Relaxed structures: NaCd2InS4

In NaCd2InS4, a fraction x of the Cd atoms was replaced by Zn. Every composition used one cell of 8 atoms with 2 of these sites, and the atoms and the lattice relaxed.

NaCd2InS4 (Cm), relaxed in PBEsol (VASP):
{"group": "Cm", "cell": {"a": 15.182, "b": 4.118, "c": 7.349, "beta": 117.38}, "sites": [["Cd", "2a", 0.2422, 0, 0.5621], ["Cd", "2a", 0.255, 0.5, 0.0918], ["In", "2a", 0.4952, 0, 0.5231], ["Na", "2a", 0.0019, 0, 0.0015], ["S", "2a", 0.1826, 0.5, 0.6917], ["S", "2a", 0.1965, 0, 0.1904], ["S", "2a", 0.4267, 0, 0.7586], ["S", "2a", 0.4468, 0.5, 0.3002]]}

NaCd2InS4 (Cm), relaxed in MS0 (VASP):
{"group": "Cm", "cell": {"a": 15.315, "b": 4.151, "c": 7.417, "beta": 117.56}, "sites": [["Cd", "2a", 0.2451, 0, 0.5642], ["Cd", "2a", 0.2526, 0.5, 0.0928], ["In", "2a", 0.497, 0, 0.5216], ["Na", "2a", 0.4992, 0.5, 0.0009], ["S", "2a", 0.1833, 0.5, 0.6917], ["S", "2a", 0.1939, 0, 0.19], ["S", "2a", 0.4299, 0, 0.7582], ["S", "2a", 0.4458, 0.5, 0.3002]]}

NaCd2InS4 (Cm), relaxed in vdW-DF-cx (SIESTA):
{"group": "Cm", "cell": {"a": 15.274, "b": 4.154, "c": 7.362, "beta": 116.78}, "sites": [["Cd", "2a", 0.2392, 0, 0.5581], ["Cd", "2a", 0.259, 0.5, 0.0945], ["In", "2a", 0.4936, 0, 0.5262], ["Na", "2a", 0.0041, 0, 0.9989], ["S", "2a", 0.1813, 0.5, 0.6919], ["S", "2a", 0.1973, 0, 0.1873], ["S", "2a", 0.423, 0, 0.7624], ["S", "2a", 0.4492, 0.5, 0.3001]]}

NaZnCdInS4 (Cm), relaxed in r2SCAN (GPAW):
{"group": "Cm", "cell": {"a": 14.725, "b": 4.056, "c": 7.117, "beta": 114.48}, "sites": [["Cd", "2a", 0.2544, 0.5, 0.0915], ["In", "2a", 0.4961, 0, 0.5196], ["Na", "2a", 0.005, 0, 0.9905], ["S", "2a", 0.1859, 0.5, 0.6836], ["S", "2a", 0.1975, 0, 0.2172], ["S", "2a", 0.4154, 0, 0.7538], ["S", "2a", 0.4469, 0.5, 0.2952], ["Zn", "2a", 0.2456, 0, 0.568]]}

NaZnCdInS4 (Cm), relaxed in MS0 (VASP):
{"group": "Cm", "cell": {"a": 14.83, "b": 4.068, "c": 7.172, "beta": 115.45}, "sites": [["Cd", "2a", 0.2534, 0.5, 0.0923], ["In", "2a", 0.499, 0, 0.5236], ["Na", "2a", 0.0002, 0, 0.9947], ["S", "2a", 0.1885, 0.5, 0.6834], ["S", "2a", 0.1945, 0, 0.2109], ["S", "2a", 0.4178, 0, 0.7528], ["S", "2a", 0.4467, 0.5, 0.2989], ["Zn", "2a", 0.2466, 0, 0.5628]]}

NaZnCdInS4 (Cm), relaxed in vdW-DF-cx (SIESTA):
{"group": "Cm", "cell": {"a": 14.594, "b": 4.068, "c": 7.002, "beta": 111.83}, "sites": [["Cd", "2a", 0.2617, 0.5, 0.0952], ["In", "2a", 0.4876, 0, 0.515], ["Na", "2a", 0.0167, 0, 0.9727], ["S", "2a", 0.1786, 0.5, 0.6876], ["S", "2a", 0.2019, 0, 0.2214], ["S", "2a", 0.4089, 0, 0.7679], ["S", "2a", 0.4515, 0.5, 0.2859], ["Zn", "2a", 0.24, 0, 0.5736]]}

NaZn2InS4 (Cm), relaxed in r2SCAN (GPAW):
{"group": "Cm", "cell": {"a": 14.733, "b": 3.949, "c": 6.868, "beta": 115.52}, "sites": [["In", "2a", 0.0093, 0.5, 0.4839], ["Na", "2a", 0.4852, 0.5, 0.9993], ["S", "2a", 0.065, 0, 0.7264], ["S", "2a", 0.0851, 0.5, 0.2368], ["S", "2a", 0.2916, 0.5, 0.7945], ["S", "2a", 0.3165, 0, 0.3068], ["Zn", "2a", 0.2447, 0, 0.9039], ["Zn", "2a", 0.2558, 0.5, 0.4291]]}
